Relaxed structures: Ga2S2Te

In Ga2S2Te, one Ga atom in 16 was replaced by Fe, Co or Cu. All runs used one cell of 40 atoms, in which the atoms and the lattice relaxed.

Fe substituting for Ga in Ga2S2Te (I41md), 1 in 16, spin-polarized, relaxed in HSE06:
40
Lattice="-7.16 -7.1631 -0.0167 -7.16 7.1631 0.0167 0 -7.187 -10.3233" pbc="T T T"
Fe -7.16 -12.827 -10.28
Ga -7.16 -8.761 -10.303
Te -10.747 -3.613 -9.341
Te -3.573 -3.613 -9.341
S -7.16 -12.441 -8.021
S -7.16 -9.034 -8.018
S -7.16 -5.305 -8.042
S -7.16 -1.893 -8.037
Ga -8.75 -10.743 -7.741
Ga -5.57 -10.743 -7.741
Ga -8.748 -3.597 -7.744
Ga -5.572 -3.597 -7.744
Te -10.761 -7.164 -6.782
Te -3.559 -7.164 -6.782
S -9.022 -3.598 -5.459
S -5.298 -3.598 -5.459
S -12.433 -3.575 -5.442
S -1.887 -3.575 -5.442
Ga -10.738 -5.176 -5.168
Ga -3.582 -5.176 -5.168
Ga -10.716 -1.997 -5.162
Ga -3.604 -1.997 -5.162
Te -7.16 -7.212 -4.208
Te -7.16 0.045 -4.198
S -10.728 -5.47 -2.885
S -3.592 -5.47 -2.885
S -10.715 -1.718 -2.879
S -3.605 -1.718 -2.879
Ga -12.326 -0.026 -2.585
Ga -9.145 0.001 -2.585
Ga -5.175 0.001 -2.585
Ga -1.994 -0.026 -2.585
Te -7.16 3.581 -1.616
Te -7.16 -3.623 -1.523
S -12.601 -0.027 -0.305
S -8.866 0.001 -0.296
S -5.454 0.001 -0.296
S -1.719 -0.027 -0.305
Ga -7.16 1.595 -0.003
Ga -7.16 5.57 0.001

Fe substituting for Ga in Ga2S2Te (I41md), 1 in 16, spin-polarized, relaxed in PBEsol:
40
Lattice="-7.061 -7.053 -0.0088 -7.061 7.053 0.0088 0 -7.0656 -10.1229" pbc="T T T"
Fe -7.061 -12.643 -10.057
Ga -7.061 -8.627 -10.109
Te -10.594 -3.561 -9.235
Te -3.528 -3.561 -9.235
S -7.061 -5.251 -7.852
S -7.061 -12.296 -7.847
S -7.061 -8.863 -7.828
S -7.061 -1.811 -7.837
Ga -8.634 -10.585 -7.597
Ga -5.488 -10.585 -7.597
Ga -8.63 -3.53 -7.598
Ga -5.492 -3.53 -7.598
Te -10.614 -7.046 -6.724
Te -3.508 -7.046 -6.724
S -12.299 -3.517 -5.308
S -8.86 -3.535 -5.318
S -5.262 -3.535 -5.318
S -1.823 -3.517 -5.308
Ga -10.588 -5.095 -5.068
Ga -3.534 -5.095 -5.068
Ga -10.57 -1.955 -5.07
Ga -3.552 -1.955 -5.07
Te -7.061 -7.116 -4.18
Te -7.061 0.081 -4.191
S -10.579 -5.339 -2.789
S -3.543 -5.339 -2.789
S -10.565 -1.723 -2.791
S -3.557 -1.723 -2.791
Ga -12.161 -0.016 -2.527
Ga -9.014 0.009 -2.541
Ga -5.108 0.009 -2.541
Ga -1.961 -0.016 -2.527
Te -7.061 3.54 -1.654
Te -7.061 -3.607 -1.525
S -12.396 -0.002 -0.254
S -8.78 0.002 -0.258
S -5.342 0.002 -0.258
S -1.726 -0.002 -0.254
Ga -7.061 1.579 -0.009
Ga -7.061 5.502 0.008

Fe substituting for Ga in Ga2S2Te (I41md), 1 in 16, spin-polarized, relaxed in r2SCAN:
40
Lattice="-7.1367 -7.1376 -0.0154 -7.1367 7.1376 0.0154 0 -7.1597 -10.263" pbc="T T T"
Fe -7.137 -12.786 -10.214
Ga -7.137 -8.729 -10.247
Te -10.711 -3.598 -9.306
Te -3.563 -3.598 -9.306
S -7.137 -12.408 -7.973
S -7.137 -8.991 -7.964
S -7.137 -5.295 -7.985
S -7.137 -1.871 -7.977
Ga -8.721 -10.705 -7.697
Ga -5.553 -10.705 -7.697
Ga -8.718 -3.581 -7.699
Ga -5.556 -3.581 -7.699
Te -10.718 -7.139 -6.762
Te -3.555 -7.139 -6.762
S -12.404 -3.565 -5.402
S -8.982 -3.584 -5.417
S -5.292 -3.584 -5.417
S -1.869 -3.565 -5.402
Ga -10.702 -5.158 -5.138
Ga -3.572 -5.158 -5.138
Ga -10.683 -1.991 -5.133
Ga -3.591 -1.991 -5.133
Te -7.137 -7.181 -4.2
Te -7.137 0.043 -4.191
S -10.694 -5.438 -2.858
S -3.579 -5.438 -2.858
S -10.68 -1.724 -2.853
S -3.593 -1.724 -2.853
Ga -12.286 -0.024 -2.568
Ga -9.116 0.001 -2.569
Ga -5.157 0.001 -2.569
Ga -1.988 -0.024 -2.568
Te -7.137 3.572 -1.623
Te -7.137 -3.617 -1.531
S -12.551 -0.022 -0.294
S -8.849 0.003 -0.284
S -5.425 0.003 -0.284
S -1.722 -0.022 -0.294
Ga -7.137 1.591 -0.003
Ga -7.137 5.559 0.004

Co substituting for Ga in Ga2S2Te (I41md), 1 in 16, spin-polarized, relaxed in HSE06:
40
Lattice="-7.1391 -7.1888 -0.0196 -7.1391 7.1888 0.0196 0 -7.217 -10.3389" pbc="T T T"
Co -7.139 -12.908 -10.302
Ga -7.139 -8.726 -10.272
Te -10.733 -3.642 -9.345
Te -3.546 -3.642 -9.345
S -7.139 -5.324 -8.063
S -7.139 -1.91 -8.067
S -7.139 -12.504 -8.022
S -7.139 -9.083 -8.019
Ga -8.718 -3.608 -7.769
Ga -5.56 -3.608 -7.769
Ga -8.703 -10.837 -7.738
Ga -5.575 -10.837 -7.738
Te -10.733 -7.189 -6.785
Te -3.545 -7.189 -6.785
S -8.987 -3.613 -5.483
S -5.291 -3.613 -5.483
S -12.388 -3.588 -5.435
S -1.891 -3.588 -5.435
Ga -10.698 -5.195 -5.176
Ga -3.58 -5.195 -5.176
Ga -10.677 -2.007 -5.174
Ga -3.601 -2.007 -5.174
Te -7.139 -7.278 -4.221
Te -7.139 0.096 -4.209
S -10.66 -5.499 -2.893
S -3.618 -5.499 -2.893
S -10.647 -1.726 -2.887
S -3.631 -1.726 -2.887
Ga -12.303 -0.068 -2.57
Ga -1.976 -0.068 -2.57
Ga -9.121 0.03 -2.594
Ga -5.158 0.03 -2.594
Te -7.139 3.593 -1.627
Te -7.139 -3.571 -1.54
S -12.564 -0.038 -0.311
S -8.85 0.023 -0.298
S -5.428 0.023 -0.298
S -1.715 -0.038 -0.311
Ga -7.139 1.627 -0.008
Ga -7.139 5.601 -0.02

Co substituting for Ga in Ga2S2Te (I41md), 1 in 16, spin-polarized, relaxed in PBEsol:
40
Lattice="-7.028 -7.0716 0.0027 -7.028 7.0716 -0.0027 0 -7.0679 -10.0857" pbc="T T T"
Co -7.028 -12.628 -10.079
Ga -7.028 -8.644 -10.054
Ga -7.028 -5.507 -10.071
Te -10.525 -3.533 -9.218
Te -3.531 -3.533 -9.218
S -7.028 -12.305 -7.903
S -7.028 -8.88 -7.779
S -7.028 -5.251 -7.797
S -7.028 -1.801 -7.81
Ga -8.586 -10.627 -7.577
Ga -5.47 -10.627 -7.577
Ga -8.59 -3.521 -7.555
Ga -5.466 -3.521 -7.555
Te -10.549 -7.065 -6.678
Te -3.507 -7.065 -6.678
S -12.252 -3.534 -5.292
S -8.819 -3.527 -5.275
S -5.236 -3.527 -5.275
S -1.803 -3.534 -5.292
Ga -10.539 -5.099 -5.037
Ga -3.517 -5.099 -5.037
Ga -10.543 -1.959 -5.038
Ga -3.513 -1.959 -5.038
Te -7.028 -7.117 -4.238
Te -7.028 0.062 -4.17
S -10.52 -5.345 -2.758
S -3.535 -5.345 -2.758
S -10.545 -1.711 -2.756
S -3.511 -1.711 -2.756
Ga -12.14 0.006 -2.55
Ga -8.982 0.014 -2.518
Ga -5.074 0.014 -2.518
Ga -1.916 0.006 -2.55
Te -7.028 3.493 -1.659
Te -7.028 -3.632 -1.514
S -12.463 0.073 -0.277
S -1.593 0.073 -0.277
S -8.751 -0.009 -0.237
S -5.305 -0.009 -0.237
Ga -7.028 5.453 -0.008

Co substituting for Ga in Ga2S2Te (I41md), 1 in 16, spin-polarized, relaxed in r2SCAN:
40
Lattice="-7.1136 -7.1473 -0.0083 -7.1136 7.1473 0.0083 0 -7.1592 -10.2511" pbc="T T T"
Co -7.114 -12.792 -10.245
Ga -7.114 -8.708 -10.207
Te -10.674 -3.597 -9.299
Te -3.553 -3.597 -9.299
S -7.114 -12.431 -7.999
S -7.114 -5.292 -7.971
S -7.114 -1.862 -7.969
S -7.114 -9.008 -7.941
Ga -8.674 -10.76 -7.687
Ga -5.553 -10.76 -7.687
Ga -8.687 -3.57 -7.69
Ga -5.54 -3.57 -7.69
Te -10.684 -7.146 -6.745
Te -3.543 -7.146 -6.745
S -12.365 -3.571 -5.394
S -8.95 -3.58 -5.409
S -5.278 -3.58 -5.409
S -1.862 -3.571 -5.394
Ga -10.665 -5.159 -5.128
Ga -3.562 -5.159 -5.128
Ga -10.656 -1.992 -5.127
Ga -3.571 -1.992 -5.127
Te -7.114 -7.205 -4.212
Te -7.114 0.069 -4.193
S -10.639 -5.442 -2.847
S -3.588 -5.442 -2.847
S -10.639 -1.72 -2.843
S -3.588 -1.72 -2.843
Ga -12.263 -0.032 -2.56
Ga -9.09 0.018 -2.568
Ga -5.137 0.018 -2.568
Ga -1.964 -0.032 -2.56
Te -7.114 3.569 -1.623
Te -7.114 -3.613 -1.524
S -12.55 0.014 -0.295
S -8.827 0.007 -0.281
S -5.4 0.007 -0.281
S -1.677 0.014 -0.295
Ga -7.114 1.6 0.002
Ga -7.114 5.565 -0.003

Cu substituting for Ga in Ga2S2Te (I41md), 1 in 16, spin-polarized, relaxed in HSE06:
40
Lattice="-7.1522 -7.2011 -0.0581 -7.1522 7.2011 0.0581 0 -7.2846 -10.3614" pbc="T T T"
Cu -7.152 -12.996 -10.405
Ga -7.152 -8.756 -10.261
Te -10.742 -3.653 -9.358
Te -3.563 -3.653 -9.358
S -7.152 -12.455 -8.193
S -7.152 -5.352 -8.077
S -7.152 -1.942 -8.073
S -7.152 -9.068 -8.003
Ga -8.726 -10.821 -7.799
Ga -5.578 -10.821 -7.799
Ga -8.735 -3.636 -7.775
Ga -5.569 -3.636 -7.775
Te -10.785 -7.245 -6.819
Te -3.52 -7.245 -6.819
S -9.016 -3.666 -5.488
S -5.289 -3.666 -5.488
S -12.417 -3.634 -5.457
S -1.887 -3.634 -5.457
Ga -10.733 -5.248 -5.215
Ga -3.571 -5.248 -5.215
Ga -10.701 -2.055 -5.166
Ga -3.604 -2.055 -5.166
Te -7.152 -7.298 -4.298
Te -7.152 -0.196 -4.13
S -10.699 -5.549 -2.935
S -3.606 -5.549 -2.935
S -10.704 -1.767 -2.879
S -3.6 -1.767 -2.879
Ga -12.341 -0.082 -2.596
Ga -1.963 -0.082 -2.596
Ga -9.167 -0.03 -2.553
Ga -5.137 -0.03 -2.553
Te -7.152 3.597 -1.623
Te -7.152 -3.592 -1.383
S -12.61 -0.048 -0.345
S -8.873 0.047 -0.268
S -5.432 0.047 -0.268
S -1.694 -0.048 -0.345
Ga -7.152 1.648 0.002
Ga -7.152 5.601 -0.01

Cu substituting for Ga in Ga2S2Te (I41md), 1 in 16, spin-polarized, relaxed in PBEsol (doubtful):
40
Lattice="-7.0277 -7.0647 -0.043 -7.0277 7.0647 0.043 0 -7.1265 -10.1489" pbc="T T T"
Ga -7.028 -8.672 -10.124
Ga -7.028 -5.537 -10.137
Te -10.549 -3.609 -9.246
Te -3.506 -3.609 -9.246
S -7.028 -12.35 -7.93
S -7.028 -8.909 -7.85
S -7.028 -5.298 -7.858
S -7.028 -1.85 -7.86
Ga -8.562 -10.677 -7.635
Ga -5.493 -10.677 -7.635
Ga -8.587 -3.565 -7.61
Ga -5.469 -3.565 -7.61
Te -10.566 -7.077 -6.746
Te -3.489 -7.077 -6.746
S -8.802 -3.571 -5.328
S -5.253 -3.571 -5.328
S -12.235 -3.543 -5.309
S -1.821 -3.543 -5.309
Ga -10.534 -5.126 -5.086
Ga -3.522 -5.126 -5.086
Ga -10.508 -1.987 -5.063
Ga -3.547 -1.987 -5.063
Te -7.028 -7.19 -4.25
Te -7.028 0.022 -4.186
S -10.503 -5.372 -2.813
S -3.553 -5.372 -2.813
S -10.497 -1.748 -2.783
S -3.558 -1.748 -2.783
Ga -12.128 -0.058 -2.517
Ga -1.927 -0.058 -2.517
Ga -8.981 0.008 -2.517
Ga -5.074 0.008 -2.517
Te -7.028 -3.548 -1.556
Te -7.028 3.522 -1.648
S -12.381 0.002 -0.274
S -1.674 0.002 -0.274
S -8.753 0.019 -0.239
S -5.303 0.019 -0.239
Cu -7.028 -5.526 -0.042
Ga -7.028 5.494 0.003

Cu substituting for Ga in Ga2S2Te (I41md), 1 in 16, spin-polarized, relaxed in r2SCAN:
40
Lattice="-7.127 -7.1598 -0.0488 -7.127 7.1598 0.0488 0 -7.2299 -10.294" pbc="T T T"
Cu -7.127 -12.881 -10.329
Ga -7.127 -8.742 -10.233
Te -10.7 -3.635 -9.32
Te -3.554 -3.635 -9.32
S -7.127 -12.423 -8.109
S -7.127 -9.02 -7.965
S -7.127 -5.333 -8.006
S -7.127 -1.909 -8.01
Ga -8.689 -10.774 -7.746
Ga -5.564 -10.774 -7.746
Ga -8.703 -3.61 -7.723
Ga -5.551 -3.61 -7.723
Te -10.739 -7.189 -6.792
Te -3.515 -7.189 -6.792
S -12.385 -3.603 -5.414
S -8.97 -3.63 -5.439
S -5.284 -3.63 -5.439
S -1.869 -3.603 -5.414
Ga -10.693 -5.203 -5.171
Ga -3.561 -5.203 -5.171
Ga -10.665 -2.031 -5.135
Ga -3.589 -2.031 -5.135
Te -7.127 -7.241 -4.271
Te -7.127 -0.141 -4.135
S -10.663 -5.488 -2.894
S -3.591 -5.488 -2.894
S -10.666 -1.755 -2.853
S -3.588 -1.755 -2.853
Ga -12.296 -0.063 -2.57
Ga -1.958 -0.063 -2.57
Ga -9.134 -0.017 -2.535
Ga -5.12 -0.017 -2.535
Te -7.127 3.568 -1.624
Te -7.127 -3.583 -1.462
S -12.562 -0.03 -0.323
S -8.85 0.03 -0.257
S -5.404 0.03 -0.257
S -1.692 -0.03 -0.323
Ga -7.127 1.619 0.009
Ga -7.127 5.575 -0.009
